Relaxed structures: KLaC2O6

Films of KLaC2O6 with (100) faces were cut to different thicknesses. Each has the bulk's composition, and bare surfaces. Indices refer to the conventional cell of the ordered crystal (Pmn21). The in-plane lattice was held at the bulk's, and all atoms relaxed.

The (100) surface of KLaC2O6 (Pmn21), 5.1 Å film, relaxed in PBEsol (Quantum ESPRESSO):
20
Lattice="6.401 0 0 0 8.279 0 0 0 17.8001" pbc="T T F"
O 2.399 5.727 6.613
O 5.368 6.921 6.678
K 3.244 3.522 7.583
O 5.553 4.843 7.572
C 5.414 6.112 7.646
C 2.079 6.314 7.651
O 1.869 7.612 7.728
La 6.293 0.463 7.99
O 1.927 5.656 8.817
O 0.989 2.505 8.904
O 5.412 6.644 8.896
O 4.474 1.516 8.983
La 0.108 4.603 9.81
C 4.322 2.174 10.149
O 4.532 3.472 10.072
O 0.848 0.704 10.228
C 0.987 1.972 10.154
K 3.157 7.661 10.217
O 1.033 2.782 11.122
O 4.002 1.587 11.187

The (100) surface of KLaC2O6 (Pmn21), 7.7 Å film, relaxed in PBEsol (Quantum ESPRESSO):
30
Lattice="6.401 0 0 0 8.279 0 0 0 20.3573" pbc="T T F"
O 2.512 5.867 6.582
O 5.544 6.783 6.599
C 5.465 6.036 7.63
C 2.049 6.39 7.601
K 3.154 3.635 7.687
O 5.526 4.777 7.685
O 1.817 7.707 7.683
La 6.218 0.421 7.846
O 1.783 5.713 8.708
O 5.387 6.694 8.815
O 4.414 1.48 9.055
O 0.933 2.54 9.053
O 0.645 0.631 10.179
C 0.87 1.919 10.179
C 4.419 2.14 10.179
O 4.419 3.417 10.179
La 0.076 4.894 10.179
K 3.123 7.52 10.179
O 4.414 1.48 11.302
O 0.933 2.54 11.304
O 5.387 6.694 11.543
O 1.783 5.713 11.65
La 6.218 0.421 12.511
K 3.154 3.635 12.67
O 5.526 4.777 12.672
C 5.465 6.036 12.727
O 1.817 7.707 12.675
C 2.049 6.39 12.757
O 2.512 5.867 13.776
O 5.544 6.783 13.759

The (100) surface of KLaC2O6 (Pmn21), 10.2 Å film, relaxed in PBEsol (Quantum ESPRESSO):
40
Lattice="6.401 0 0 0 8.279 0 0 0 22.9146" pbc="T T F"
O 2.593 5.864 6.609
O 5.612 6.809 6.613
C 5.532 6.053 7.633
C 2.137 6.392 7.627
K 3.23 3.625 7.669
O 5.613 4.791 7.675
O 1.913 7.703 7.719
La 6.309 0.432 7.891
O 1.865 5.708 8.736
O 5.439 6.689 8.83
O 4.474 1.513 8.983
O 0.981 2.538 9.025
C 4.502 2.143 10.129
O 4.529 3.43 10.143
La 0.14 4.862 10.106
O 0.735 0.657 10.223
C 0.915 1.938 10.174
K 3.187 7.554 10.238
O 4.488 1.471 11.225
O 0.939 2.619 11.264
O 1.913 5.61 11.69
O 5.462 6.758 11.65
K 3.214 3.414 12.676
O 5.666 4.797 12.692
C 5.486 6.077 12.74
La 6.261 0.723 12.808
C 1.899 6.283 12.786
O 1.872 7.57 12.771
O 1.927 5.653 13.931
O 5.42 6.678 13.89
O 0.962 2.55 14.085
O 4.536 1.569 14.179
La 0.092 4.571 15.024
O 0.788 0.652 15.24
O 4.488 3.563 15.196
K 3.171 7.764 15.246
C 0.869 1.914 15.281
C 4.264 2.253 15.287
O 3.808 1.724 16.306
O 0.789 2.669 16.302
